Relaxed structures: MoSeTe

In MoSeTe, one Mo atom in 8 (next to 6 Se) was replaced by Cr, Sb or W. All runs used one cell of 24 atoms, in which the atoms and the lattice relaxed.

Sb substituting for Mo (next to 6 Se) in MoSeTe (P-6m2), 1 in 8, spin-polarized, relaxed in rev-vdW-DF2 (VASP):
{"group": "P-6m2", "cell": {"a": 7.034, "c": 13.293}, "sites": [["Mo", "1b", 0, 0, 0.5], ["Mo", "3j", 0.3416, 0.1708, 0], ["Mo", "3k", 0.0001, 0.5001, 0.5], ["Sb", "1c", "1/3", "2/3", 0], ["Se", "2g", 0, 0, 0.1186], ["Se", "6n", 0.5114, 0.0228, 0.1252], ["Te", "2h", "1/3", "2/3", 0.3628], ["Te", "6n", 0.3331, 0.1666, 0.3629]]}

W substituting for Mo (next to 6 Se) in MoSeTe (P-6m2), 1 in 8, relaxed in rev-vdW-DF2 (VASP):
{"group": "P-6m2", "cell": {"a": 6.832, "c": 13.567}, "sites": [["Mo", "1b", 0, 0, 0.5], ["Mo", "3j", 0.3322, 0.1661, 0], ["Mo", "3k", 0.5, 0, 0.5], ["Se", "2g", 0, 0, 0.1212], ["Se", "6n", 0.0004, 0.5002, 0.121], ["Te", "2h", "1/3", "2/3", 0.3628], ["Te", "6n", 0.3333, 0.1667, 0.3628], ["W", "1c", "1/3", "2/3", 0]]}
